Crystal record: BaAuZn2Ga (Imm2)

This crystal was modelled from BaAgZn2Ga (Imm2) by replacing Ag by Au.

Method
Structure relaxed by r2SCAN in a DFT program. Relaxed separately: PBEsol.

Computing times, on virtual CPUs of a shared AMD EPYC server
Method | k-points | One run
r2SCAN | 11×11×11 | 3 min on 1 CPU
PBEsol | 11×11×11 | 1.8 min on 1 CPU
r2SCAN (second run) | 11×11×11 | 2.6 min on 1 CPU
HSE06 | 9×9×9 | 82 s on 8 CPUs
One run is the wall time to compute the 5-atom cell from scratch, at fixed geometry with those k-points, plus any analysis of its bands, orbitals and charges, which differs between methods.

The plasma energy is the unscreened one, from the bands' slopes on the Fermi surface, which was sampled on a fine grid of its own, and not on the k-mesh. It is not the plasmon's energy, which is shifted by transitions between bands. Among metals that have been measured, Drude fits to optical data mostly come within 10% of such values for simple and noble metals. They are up to about 40% lower for transition metals and their compounds, and lower still for strongly correlated ones. The mean over directions is a root mean square. Spin-orbit coupling can matter with Au: in tests on metals with 5d elements, it lowered the plasma energy by 5% typically and 17% at most. The product ρλ of resistivity and mean free path follows from the Fermi surface alone, which was sampled on a fine grid of its own, and not on the k-mesh. It assumes one mean free path λ for all electrons, and gives neither ρ nor λ by itself. The smaller it is, the less resistivity a thin film's or wire's surfaces add. As a guide to real films it is rough: among metals that have been measured, fits to resistivity against thickness match it for some, and are larger for most, at times tenfold. The mean over directions is a harmonic one. Spin-orbit coupling can matter with Au: in tests on W and Pt, it raised ρλ by 10 to 25%.

Structure
The crystal is orthorhombic (Imm2). Its primitive cell in POSCAR format:
BaAuZn2Ga
1.0
-2.3341 2.3555 5.1008
2.3341 -2.3555 5.1008
2.3341 2.3555 -5.1008
Zn Ga Au Ba
2 1 1 1
Direct
0.6296 0.6296 0
0.2514 0.7514 0.5
0.3688 0.3688 0
0.7543 0.2543 0.5
0.9997 0.9997 0

Stability
At 0 K, PBEsol finds a vibration that is very soft or unstable.

Properties
Property | r2SCAN | PBEsol
Formation energy (eV/atom) | −0.416 | −0.375
Volume per atom (Å³) | 22.44 | 21.67
Drude plasma energy (mean over directions), in eV | 4.49 | 4.46
Resistivity times mean free path, ρλ (mean over directions), in 10⁻¹⁶ Ω m² | 17.2 | 16.5

It has no band gap in r2SCAN. It has none in HSE06 either.